Relaxed structures: Na2MnCl4

One point defect at a time was put into Na2MnCl4: Cl vacancy (4-fold site); Mn vacancy; Cu interstitial. The perfect cell has 28 atoms. Its lattice was held, and the atoms relaxed.

Na2MnCl4 (Pbam), spin-polarized, relaxed in PBEsol:
{"group": "Pbam", "cell": {"a": 6.885, "b": 11.753, "c": 3.806}, "sites": [["Cl", "4g", 0.1202, 0.1966, 0], ["Cl", "4h", 0.2365, 0.9554, 0.5], ["Mn", "2a", 0, 0, 0], ["Na", "4h", 0.0872, 0.6806, 0.5]]}

A neutral Cl vacancy (4-fold site) in Na2MnCl4 (Pbam), 28-atom cell, spin-polarized, relaxed in PBEsol:
27
Lattice="0 0 7.6125 6.8853 0 3.8062 0 11.7533 0" pbc="T T T"
Na 2.83 2.28 1.903
Cl 1.904 5.339 1.903
Na 0.674 7.885 1.903
Cl 1.678 11.227 1.903
Cl 0.875 2.291 3.809
Cl 2.743 8.13 3.766
Cl 6.108 9.409 3.785
Mn 0.047 11.734 3.785
Cl 4.257 3.669 3.859
Mn 3.121 5.774 4.263
Cl 5.289 0.475 5.709
Na 2.929 1.998 5.709
Na 6.384 3.903 5.709
Cl 1.169 5.527 5.709
Cl 5.054 6.435 5.709
Na 0.858 8.386 5.709
Na 4.157 9.536 5.709
Cl 1.68 11.177 5.709
Mn 3.121 5.774 7.155
Cl 0.875 2.291 7.61
Cl 4.257 3.669 7.56
Cl 6.108 9.409 7.634
Mn 0.047 11.734 7.633
Cl 2.743 8.13 7.653
Cl 5.294 0.574 9.516
Na 6.179 3.39 9.516
Na 4.057 9.753 9.516

A neutral Mn vacancy in Na2MnCl4 (Pbam), 28-atom cell, spin-polarized, relaxed in PBEsol:
{"group": "C2/m", "cell": {"a": 13.771, "b": 7.612, "c": 11.753, "beta": 90.0}, "sites": [["Cl", "4i", 0.0583, 0.5, 0.3026], ["Cl", "4i", 0.0608, 0, 0.2904], ["Cl", "4i", 0.1917, 0.5, 0.8111], ["Cl", "4i", 0.1994, 0, 0.8054], ["Cl", "8j", 0.1123, 0.2901, 0.5443], ["Cl", "8j", 0.1336, 0.2493, 0.0399], ["Mn", "2d", 0, 0.5, 0.5], ["Mn", "4i", 0.2492, 0.5, 0.0008], ["Na", "8j", 0.0449, 0.2428, 0.8107], ["Na", "8j", 0.1979, 0.2381, 0.3237]]}

A neutral Cu interstitial in Na2MnCl4 (Pbam), 28-atom cell, spin-polarized, relaxed in PBEsol:
29
Lattice="0 0 7.6125 6.8853 0 3.8062 0 11.7533 0" pbc="T T T"
Cl 1.814 11.241 1.665
Na 2.827 2.186 1.835
Na 0.589 7.894 1.771
Cl 1.815 5.373 1.867
Cl 0.803 2.32 3.741
Cl 4.285 3.567 3.741
Mn 3.454 5.853 3.741
Cl 2.565 8.324 3.741
Cl 6.112 9.434 3.741
Cu 1.527 10.492 3.741
Cl 5.181 0.544 5.529
Na 2.827 2.186 5.646
Na 6.295 3.821 5.633
Cl 1.815 5.373 5.614
Cl 5.058 6.458 5.616
Na 0.589 7.894 5.71
Na 4.14 9.57 5.664
Cl 1.814 11.241 5.816
Mn 0.046 0.017 7.547
Mn 6.43 0.299 7.547
Cl 0.826 2.354 7.547
Cl 4.298 3.586 7.547
Mn 3.449 5.882 7.547
Cl 2.645 8.19 7.547
Cl 6.145 9.531 7.547
Na 4.14 9.57 9.43
Na 6.295 3.821 9.461
Cl 5.058 6.458 9.477
Cl 5.181 0.544 9.565
